Relaxed structures: Ga3Al3P5As

One point defect at a time was put into Ga3Al3P5As: P-on-Al antisite (next to 1 As and 3 P); Ga-on-P antisite (site 1 of 3); As-on-P antisite (site 3 of 3). The perfect cell has 24 atoms. Its lattice was held, and the atoms relaxed.

Ga3Al3P5As (P2), relaxed in r2SCAN:
{"group": "P2", "cell": {"a": 5.502, "b": 5.497, "c": 8.698, "beta": 108.43}, "sites": [["Al", "1a", 0, 0.4977, 0], ["Al", "2e", 0.3303, 0.5053, 0.6707], ["As", "1d", 0.5, 0.2511, 0.5], ["Ga", "1c", 0.5, 0.0027, 0], ["Ga", "2e", 0.1607, 0.9946, 0.3298], ["P", "1b", 0, 0.7496, 0.5], ["P", "2e", 0.1667, 0.2498, 0.8343], ["P", "2e", 0.3322, 0.7498, 0.1639]]}

Ga3Al3P5As (P2), relaxed in PBEsol:
{"group": "P2", "cell": {"a": 5.492, "b": 5.488, "c": 8.681, "beta": 108.43}, "sites": [["Al", "1a", 0, 0.4974, 0], ["Al", "2e", 0.3302, 0.5057, 0.6709], ["As", "1d", 0.5, 0.2508, 0.5], ["Ga", "1c", 0.5, 0.003, 0], ["Ga", "2e", 0.1606, 0.9942, 0.3297], ["P", "1b", 0, 0.75, 0.5], ["P", "2e", 0.1666, 0.2492, 0.8342], ["P", "2e", 0.3321, 0.7502, 0.1637]]}

A neutral P-on-Al antisite (next to 1 As and 3 P) in Ga3Al3P5As (P2), 24-atom cell, spin-polarized, relaxed in r2SCAN:
24
Lattice="-5.5017 5.4968 0.0002 -5.5017 -5.4968 0.0002 2.7506 0 8.2514" pbc="T T T"
Al -5.485 -2.724 0.013
Ga -2.748 -0.004 0.01
Al -5.496 2.756 0.002
P -1.374 1.394 1.347
P -4.114 4.128 1.35
P -4.133 -1.34 1.399
P -6.829 1.352 1.357
P -2.816 -2.835 2.694
Ga 0.034 0.039 2.673
Al -2.772 2.733 2.72
Ga -5.468 0.044 2.758
As -6.878 -1.372 4.141
As -1.374 -1.371 4.067
P -4.117 1.394 4.133
P -4.184 -4.171 4.155
Al -5.483 -2.781 5.544
Ga -8.286 0.023 5.549
Ga -2.779 0.027 5.514
Al -5.486 2.719 5.522
P -4.11 -1.374 6.881
P -6.877 1.383 6.901
P -1.381 1.364 6.895
P -4.142 4.114 6.898
Ga -5.488 -0.003 8.247

A neutral P-on-Al antisite (next to 1 As and 3 P) in Ga3Al3P5As (P2), 24-atom cell, spin-polarized, relaxed in PBEsol:
24
Lattice="-5.4915 5.4876 0.0005 -5.4915 -5.4876 0.0005 2.745 0 8.2356" pbc="T T T"
Al -5.475 -2.726 0.018
Ga -2.748 -0.024 0.021
Al -5.496 2.753 0
P -1.381 1.385 1.338
P -4.108 4.119 1.341
P -4.118 -1.364 1.431
P -6.841 1.355 1.377
Ga 0.042 0.049 2.649
P -2.79 -2.807 2.692
Al -2.774 2.722 2.712
Ga -5.471 0.035 2.764
P -4.144 -4.131 4.098
As -6.871 -1.38 4.145
As -1.365 -1.354 4.052
P -4.115 1.385 4.124
Al -5.462 -2.782 5.54
Ga -8.272 0.036 5.532
Ga -2.776 0.031 5.505
Al -5.478 2.714 5.51
P -4.095 -1.367 6.873
P -1.377 1.348 6.892
P -6.865 1.38 6.887
P -4.138 4.117 6.874
Ga -5.483 -0.005 8.228

A neutral Ga-on-P antisite (site 1 of 3) in Ga3Al3P5As (P2), 24-atom cell, relaxed in r2SCAN:
24
Lattice="-5.5017 5.4968 0.0002 -5.5017 -5.4968 0.0002 2.7506 0 8.2514" pbc="T T T"
Al -5.502 -2.744 0
Ga -8.227 -0.007 0.046
Al -5.502 2.719 0
P -4.154 -1.331 1.337
P -1.417 1.365 1.302
P -4.119 4.078 1.328
P -6.857 1.364 1.389
Al -2.76 -2.697 2.624
Ga 0.021 0.026 2.608
Al -2.776 2.706 2.713
Ga -5.476 0.028 2.753
Ga -4.126 -4.17 4.126
As -6.89 -1.377 4.139
As -1.363 -1.377 4.113
P -4.126 1.379 4.126
Ga -2.777 0.028 5.498
Al -5.476 2.706 5.539
Al -5.493 -2.697 5.628
Ga -8.274 0.026 5.644
P -4.099 -1.331 6.914
P -6.836 1.365 6.949
P -1.396 1.364 6.863
P -4.134 4.078 6.924
Ga -0.026 -0.007 8.206

A neutral Ga-on-P antisite (site 1 of 3) in Ga3Al3P5As (P2), 24-atom cell, relaxed in PBEsol:
24
Lattice="-5.4915 5.4876 0.0005 -5.4915 -5.4876 0.0005 2.745 0 8.2356" pbc="T T T"
Al -5.492 -2.739 0
Al -5.492 2.71 0
Ga -8.207 -0.007 0.051
P -4.15 -1.322 1.335
P -1.418 1.36 1.295
P -4.111 4.072 1.324
P -6.844 1.361 1.393
Al -2.763 -2.694 2.621
Ga 0.019 0.027 2.595
Al -2.771 2.701 2.707
Ga -5.467 0.03 2.752
Ga -4.119 -4.172 4.118
As -6.88 -1.371 4.135
As -1.358 -1.371 4.102
P -4.119 1.376 4.118
Ga -2.771 0.03 5.485
Al -5.467 2.701 5.53
Al -5.475 -2.694 5.615
Ga -8.257 0.027 5.641
P -1.393 1.361 6.844
P -4.088 -1.322 6.902
P -6.82 1.36 6.941
P -4.127 4.072 6.913
Ga -0.031 -0.007 8.185

A neutral As-on-P antisite (site 3 of 3) in Ga3Al3P5As (P2), 24-atom cell, relaxed in r2SCAN:
24
Lattice="-5.5017 5.4968 0.0002 -5.5017 -5.4968 0.0002 2.7506 0 8.2514" pbc="T T T"
Ga -8.255 -0.016 0.001
Al -5.498 2.762 0.005
As -4.129 -1.379 1.37
P -6.878 1.376 1.352
P -1.377 1.376 1.353
P -4.129 4.125 1.367
Ga 0.025 0.029 2.72
Al -2.782 2.72 2.712
Al -2.748 -2.81 2.756
Ga -5.503 0.064 2.753
P -4.126 -4.134 4.138
As -6.886 -1.381 4.119
As -1.364 -1.377 4.139
P -4.125 1.391 4.138
Al -5.481 -2.772 5.52
Ga -8.275 0.012 5.53
Ga -2.775 0.032 5.53
Al -5.468 2.726 5.549
P -4.137 -1.371 6.87
P -6.877 1.363 6.888
P -1.375 1.387 6.888
P -4.114 4.123 6.89
Al -2.782 -2.765 8.214
Ga 0.025 0.015 8.222

A neutral As-on-P antisite (site 3 of 3) in Ga3Al3P5As (P2), 24-atom cell, relaxed in PBEsol:
24
Lattice="-5.4915 5.4876 0.0005 -5.4915 -5.4876 0.0005 2.745 0 8.2356" pbc="T T T"
Ga -8.24 -0.017 0.001
Al -5.487 2.758 0.005
P -6.866 1.371 1.346
P -1.375 1.371 1.349
As -4.122 -1.375 1.368
P -4.122 4.121 1.366
Ga 0.025 0.031 2.714
Ga -5.493 0.068 2.748
Al -2.778 2.713 2.705
Al -2.742 -2.809 2.751
P -4.119 -4.131 4.132
As -6.874 -1.377 4.11
As -1.36 -1.373 4.132
P -4.117 1.388 4.131
Al -5.47 -2.768 5.51
Ga -8.26 0.012 5.521
Ga -2.771 0.034 5.52
Al -5.457 2.721 5.542
P -4.13 -1.365 6.856
P -6.864 1.357 6.876
P -1.373 1.383 6.876
P -4.106 4.119 6.878
Al -2.779 -2.76 8.196
Ga 0.025 0.015 8.206
